Computed properties of ScBi2GaO6 (R-3)

This crystal was modelled from ScBi2AlO6 (R-3; itself made from LaAlO3 by substitution) by replacing Al by Ga.

Method
We optimised the atoms and lattice with plane-wave PBEsol in VASP, keeping the symmetry. We then ran the hybrid HSE06 (VASP) on the result. For comparison we relaxed it with the machine-learned potential MACE-MPA-0.

Computing times, on virtual CPUs of a shared server
Method | k-points | Work | Runs | Total CPU time
PBEsol (VASP) | 6×6×6 | 4 cells of 10 atoms, relaxed, some with phonons, elastic constants and permittivity | 101 | 13 h
mBJ (VASP) | 6×6×6 | 4 cells of 10 atoms, fixed geometry | 13 | 54 min
HSE06 (VASP) | 3×3×3 | 4 cells of 10 atoms, fixed geometry | 4 | 88 min
MACE-MPA-0 | n/a | 4 cells of 10 atoms, relaxed, some with phonons and elastic constants | 116 | 1.8 min
This crystal was computed as one of a series. A total includes any relaxation, mostly from another method's geometry, and further runs for band edges, spin states, other properties or references, whose cells and meshes can differ.

The HSE06 k-mesh misses a band edge, which was reached by a step of 0.77 eV along the PBEsol bands. Spin-orbit coupling is left out of the properties listed below, though the crystal holds Bi.

Structure
The crystal is trigonal (R-3). Its primitive cell in JSON:
{"lattice_angstrom": [[2.8425, -1.6411, -4.5261], [-2.8425, -1.6411, -4.5261], [0.0, 3.2822, -4.5261]], "species": ["O", "O", "O", "O", "O", "O", "Ga", "Sc", "Bi", "Bi"], "fractional": [[0.7131, 0.1775, 0.3364], [0.3364, 0.7131, 0.1775], [0.1775, 0.3364, 0.7131], [0.2869, 0.8225, 0.6636], [0.8225, 0.6636, 0.2869], [0.6636, 0.2869, 0.8225], [0.5, 0.5, 0.5], [0.0, 0.0, 0.0], [0.7236, 0.7236, 0.7236], [0.2764, 0.2764, 0.2764]]}

Stability
At 0 K, PBEsol finds no imaginary vibration at the zone centre.

Properties
Property | Method and value
Band gap (eV) | PBEsol gives 2.64, HSE06 gives 3.91
Formation energy (eV/atom) | PBEsol gives −2.015, MACE-MPA-0 gives −2.061
Volume per atom (Å³) | PBEsol gives 12.67, MACE-MPA-0 gives 13.39
Mean static permittivity | PBEsol gives 55.7

In PBEsol the gap is indirect; the valence edge is mainly O p.